Relaxed structures: TaTe2

In TaTe2, every Ta atom was replaced by V, Nb or Hf. Each began in the structure of TaTe2, and the atoms and the lattice relaxed within its symmetry.

TaTe2 (P63/mmc), relaxed in rVV10 (VASP):
{"group": "P6_3/mmc", "cell": {"a": 3.742, "c": 14.127}, "sites": [["Ta", "2c", "1/3", "2/3", 0.25], ["Te", "4f", "1/3", "2/3", 0.6192]]}

TaTe2 (P63/mmc), relaxed in LDA (our DFT code):
{"group": "P6_3/mmc", "cell": {"a": 3.597, "c": 13.574}, "sites": [["Ta", "2c", "1/3", "2/3", 0.25], ["Te", "4f", "1/3", "2/3", 0.6159]]}

VTe2 (P63/mmc), spin-polarized, relaxed in r2SCAN+D3(BJ) (our DFT code):
{"group": "P6_3/mmc", "cell": {"a": 3.602, "c": 13.84}, "sites": [["Te", "4f", "1/3", "2/3", 0.625], ["V", "2c", "1/3", "2/3", 0.25]]}

VTe2 (P63/mmc), spin-polarized, relaxed in rVV10 (VASP):
{"group": "P6_3/mmc", "cell": {"a": 3.662, "c": 13.831}, "sites": [["Te", "4f", "1/3", "2/3", 0.6233], ["V", "2c", "1/3", "2/3", 0.25]]}

VTe2 (P63/mmc), spin-polarized, relaxed in LDA (our DFT code):
{"group": "P6_3/mmc", "cell": {"a": 3.505, "c": 13.129}, "sites": [["Te", "4f", "1/3", "2/3", 0.6198], ["V", "2c", "1/3", "2/3", 0.25]]}

VTe2 (P63/mmc), spin-polarized, relaxed in HSE06+D3(BJ) (our DFT code):
{"group": "P6_3/mmc", "cell": {"a": 3.503, "c": 13.243}, "sites": [["Te", "4f", "1/3", "2/3", 0.6195], ["V", "2c", "1/3", "2/3", 0.25]]}

NbTe2 (P63/mmc), relaxed in r2SCAN+D3(BJ) (our DFT code):
{"group": "P6_3/mmc", "cell": {"a": 3.681, "c": 13.907}, "sites": [["Nb", "2c", "1/3", "2/3", 0.25], ["Te", "4f", "1/3", "2/3", 0.6192]]}

NbTe2 (P63/mmc), relaxed in rVV10 (VASP):
{"group": "P6_3/mmc", "cell": {"a": 3.736, "c": 14.091}, "sites": [["Nb", "2c", "1/3", "2/3", 0.25], ["Te", "4f", "1/3", "2/3", 0.6184]]}

NbTe2 (P63/mmc), relaxed in LDA (our DFT code):
{"group": "P6_3/mmc", "cell": {"a": 3.59, "c": 13.564}, "sites": [["Nb", "2c", "1/3", "2/3", 0.25], ["Te", "4f", "1/3", "2/3", 0.6151]]}

NbTe2 (P63/mmc), relaxed in HSE06+D3(BJ) (our DFT code):
{"group": "P6_3/mmc", "cell": {"a": 3.567, "c": 13.326}, "sites": [["Nb", "2c", "1/3", "2/3", 0.25], ["Te", "4f", "1/3", "2/3", 0.6128]]}

HfTe2 (P63/mmc), relaxed in r2SCAN+D3(BJ) (our DFT code):
{"group": "P6_3/mmc", "cell": {"a": 3.9, "c": 14.152}, "sites": [["Hf", "2c", "1/3", "2/3", 0.25], ["Te", "4f", "1/3", "2/3", 0.6209]]}

HfTe2 (P63/mmc), relaxed in rVV10 (VASP):
{"group": "P6_3/mmc", "cell": {"a": 3.954, "c": 14.109}, "sites": [["Hf", "2c", "1/3", "2/3", 0.25], ["Te", "4f", "1/3", "2/3", 0.6184]]}

HfTe2 (P63/mmc), relaxed in LDA (our DFT code):
{"group": "P6_3/mmc", "cell": {"a": 3.808, "c": 13.566}, "sites": [["Hf", "2c", "1/3", "2/3", 0.25], ["Te", "4f", "1/3", "2/3", 0.6156]]}

HfTe2 (P63/mmc), relaxed in HSE06+D3(BJ) (our DFT code):
{"group": "P6_3/mmc", "cell": {"a": 3.834, "c": 13.512}, "sites": [["Hf", "2c", "1/3", "2/3", 0.25], ["Te", "4f", "1/3", "2/3", 0.6147]]}

VTe2 (P63/mmc), held on the lattice of TaTe2, spin-polarized, relaxed in r2SCAN+D3(BJ) (our DFT code):
{"group": "P6_3/mmc", "cell": {"a": 3.679, "c": 14.028}, "sites": [["Te", "4f", "1/3", "2/3", 0.6279], ["V", "2c", "1/3", "2/3", 0.25]]}

VTe2 (P63/mmc), held on the lattice of TaTe2, spin-polarized, relaxed in rVV10 (VASP):
{"group": "P6_3/mmc", "cell": {"a": 3.743, "c": 14.131}, "sites": [["Te", "4f", "1/3", "2/3", 0.6268], ["V", "2c", "1/3", "2/3", 0.25]]}

VTe2 (P63/mmc), held on the lattice of TaTe2, spin-polarized, relaxed in LDA (our DFT code):
{"group": "P6_3/mmc", "cell": {"a": 3.598, "c": 13.575}, "sites": [["Te", "4f", "1/3", "2/3", 0.6253], ["V", "2c", "1/3", "2/3", 0.25]]}

VTe2 (P63/mmc), held on the lattice of TaTe2, spin-polarized, relaxed in HSE06+D3(BJ) (our DFT code):
{"group": "P6_3/mmc", "cell": {"a": 3.582, "c": 13.349}, "sites": [["Te", "4f", "1/3", "2/3", 0.6217], ["V", "2c", "1/3", "2/3", 0.25]]}
